Computed properties of HfCrCN (P3m1)

HfCrCN was modelled from HfMoCN (P3m1; itself made from NbN by substitution) by replacing Mo by Cr.

The geometry is from PBEsol (VASP, 520 eV cutoff) under symmetry constraints. Values from the machine-learned potential PET-OMat-S follow a separate relaxation.

Computing times, on virtual CPUs of a shared server
Method | k-points | One run
PBEsol (VASP) | 15×15×7 | 94 s on 1 CPU
rSCAN (VASP) | 15×15×7 | 5.3 min on 1 CPU
PET-OMat-S | n/a | under 1 s on 1 CPU
One run is the wall time to compute the 4-atom cell from scratch, at fixed geometry with those k-points, plus any analysis of its bands, orbitals and charges, which differs between methods.

The density of states is a broadened average over interpolated bands, and can be 20% or more from the value at the Fermi level itself. The properties listed below are for a state with no moment on Cr. The formation energy's elemental references include diamond-cubic C. The Fermi velocity is from interpolated bands, which at times puts it 10 to 20% too low.

The crystal is trigonal (P3m1). Its primitive cell in POSCAR format:
HfCrCN
1.0
2.8879 0 0
-1.444 -2.501 0
0 0 -5.5171
C N Cr Hf
1 1 1 1
Direct
0.6667 0.3333 0.0326
0.6667 0.3333 0.4716
0.3333 0.6667 0.2489
0.3333 0.6667 0.7469

Property | PBEsol | PET-OMat-S
Formation energy (eV/atom) | −0.542 | −0.507
Volume per atom (Å³) | 9.96 | 10.16
Bulk modulus (GPa) | n/a | 292
Density of states at E_F (states/eV per atom) | 0.40 | n/a
Mean Fermi velocity (10⁵ m/s) | 3.1 | n/a

It has no band gap in PBEsol, and the states at the Fermi level are mainly Hf d and Cr d.

At 0 K, PET-OMat-S finds no imaginary vibration in a supercell of 16 atoms.